Sc5Ga4 (C2/m)

Sc5Ga4 was built from Sc5Ge4 (C2/m) by replacing Ge by Pb, then replacing Pb by Ga.

How was it computed?
Structure relaxed by r2SCAN in our DFT code. Also run on that structure: rVV10 (VASP). Relaxed separately: the hybrid HSE06 (our DFT code) and PBEsol (our DFT code).

Computing times, on virtual CPUs of a shared Intel Xeon server
Method | k-points | One run
r2SCAN (our DFT code) | 9×9×4 | 3 min on 1 CPU
PBEsol (our DFT code) | 9×9×4 | 78 s on 1 CPU
rVV10 (VASP) | 9×9×4 | not given
r2SCAN+SOC (our DFT code) | 9×9×4 | 2.1 min on 4 CPUs
HSE06 (our DFT code) | 9×9×4 | 96 s on 8 CPUs
One run is the wall time to compute the 9-atom cell from scratch, at fixed geometry with those k-points, plus any analysis of its bands, orbitals and charges, which differs between methods.

The cell's proportions changed by 27% as it relaxed. HSE06 tends to make a metal's bands too wide and its moments too large, so a GGA is often nearer to measurement. The density of states is a broadened average over interpolated bands, and can be 20% or more from the value at the Fermi level itself.

Where are the atoms?
{"space_group": "C2/m (No. 12)", "abc_angstrom": [10.476, 4.489, 9.084], "angles": [90, 124.28, 90], "sites": [["Sc", "2a", 0, 0, 0], ["Sc", "4i", 0.3262, 0, 0.4455], ["Sc", "4i", 0.363, 0, 0.1331], ["Ga", "4i", 0.0122, 0, 0.6546], ["Ga", "4i", 0.6921, 0, 0.2068]]}

What does the calculation predict?
Property | r2SCAN | HSE06 | PBEsol | rVV10
Formation energy (eV/atom) | −0.580 | −0.574 | −0.552 | n/a
Volume per atom (Å³) | 19.61 | 19.80 | 19.01 | n/a
Bulk modulus (GPa) | 56 | n/a | 78 | n/a
Density of states at E_F (states/eV per atom) | 0.64 | 0.47 | 0.75 | 0.76
Shear modulus (GPa) | 22 | n/a | 36 | n/a
Debye temperature from elasticity (K) | 268 | n/a | 338 | n/a
Highest phonon at Γ (cm⁻¹) | n/a | 273 | 260 | n/a

It has no band gap in r2SCAN, and the states at the Fermi level are mainly Sc d. It has none in HSE06 either. The machine-learned potential PET-MAD-S 1.6 has no result, as it relaxes the crystal to another structure.

What is known of its stability?
At 0 K, PBEsol finds no imaginary vibration at the zone centre.